Monoclinic HgZn3Te3S from first principles

This crystal was built from HgZn3S4 (Cm; itself made from ZnS by substitution) by replacing 75% of the S by Te in an ordered pattern.

We optimised the atoms and lattice with plane-wave HSE06 in our DFT code, keeping the symmetry. For comparison we relaxed it with r2SCAN (our DFT code) and the machine-learned potential PET-OMAD-S.

Computing times, on virtual CPUs of a shared AMD EPYC server
Method | k-points | One run
HSE06 (our DFT code) | 6×4×6 | 62 s on 6 CPUs
r2SCAN (our DFT code) | 6×4×6 | 1.8 min on 1 CPU
r2SCAN+D3(BJ) (our DFT code) | 6×4×6 | 69 s on 1 CPU
DSH (VASP) | 4×2×4 | not given
PET-OMAD-S | n/a | under 1 s on 1 CPU
One run is the wall time to compute the 8-atom cell from scratch, at fixed geometry with those k-points, plus any analysis of its bands, orbitals and charges, which differs between methods. One run of DSH (VASP) leaves out the run for its permittivity.

Spin-orbit coupling is left out of the properties listed below, though the crystal holds Hg and Te. The formation energy's elemental references include the S8 molecule.

data_HgZn3Te3S
_symmetry_space_group_name_H-M 'Cm'
_symmetry_Int_Tables_number 8
_cell_length_a 15.96
_cell_length_b 4.28
_cell_length_c 7.437
_cell_angle_alpha 90
_cell_angle_beta 117.77
_cell_angle_gamma 90
loop_
_atom_site_label
_atom_site_fract_x
_atom_site_fract_y
_atom_site_fract_z
Te1 0.3203 0 0.6594
Te2 0.5711 0 0.226
Te3 0.7995 0 0.1295
S1 0.0627 0 0.7397
Zn1 0.5116 0 0.8267
Zn2 0.7563 0 0.4294
Zn3 0.2317 0 0.8952
Hg1 0.9967 0 0.344

Property | Method and value
Band gap (eV) | HSE06 gives 1.09, r2SCAN gives 0.66
Formation energy (eV/atom) | HSE06 gives −0.540, r2SCAN gives −0.494, PET-OMAD-S gives −0.367
Volume per atom (Å³) | HSE06 gives 28.09, r2SCAN gives 27.77, PET-OMAD-S gives 27.18
Bulk modulus (GPa) | PET-OMAD-S gives 50

In HSE06 the gap is direct. PBEsol in our DFT code disagrees on the band gap, giving 0.26 eV.

At 0 K, PBEsol in our DFT code finds no imaginary vibration at the zone centre. Its HSE06 energy of mixing from HgZn3S4 and HgZn3Te4 in the Cm structure is +41 meV/atom.